Trigonal Ag4Al3GaO4Se4 from first principles

Ag4Al3GaO4Se4 was modelled from CuAlOSe (R3m; itself made from MnO by substitution) by replacing Cu by Ag, then replacing 25% of the Al by Ga in an ordered pattern.

Method
We optimised the atoms and lattice with plane-wave PBE+D3(BJ) in Quantum ESPRESSO, keeping the symmetry.

Computing times, on virtual CPUs of a shared server
Method | k-points | One run
PBE+D3(BJ) (Quantum ESPRESSO) | 6×6×6 | 2 min on 16 CPUs
One run is the wall time to compute the 16-atom cell from scratch, at fixed geometry with those k-points, plus any analysis of its bands, orbitals and charges, which differs between methods.

A machine-learned potential finds that this structure, once disturbed, distorts and gains at least 43 meV per atom. The density of states is a broadened average over interpolated bands, and can be 20% or more from the value at the Fermi level itself. The orbitals' densities at the program's own Fermi level add up to more than the PBE+D3(BJ) density of states. Two such values in three are over 10% too low, and some by half.

Structure
Trigonal, R3m (No. 160, hexagonal axes), with a = 5.958 Å, c = 26.199 Å
O 9b (0.5048, 0.0097, 0.2128), 3a (0, 0, 0.2115)
Ga 3a (0, 0, 0.5155)
Al 9b (0.3339, 0.1669, 0.1869)
Ag 9b (0.1666, 0.3331, 0.3275), 3a (0, 0, 0.9929)
Se 9b (0.1627, 0.3254, 0.1079), 3a (0, 0, 0.7748)

Properties
Method | Formation energy (eV/atom) | Volume per atom (Å³) | Density of states within 0.4 eV of E_F (states/eV per atom)
PBE+D3(BJ) | −0.894 | 16.78 | 0.24

It has no band gap in PBE+D3(BJ).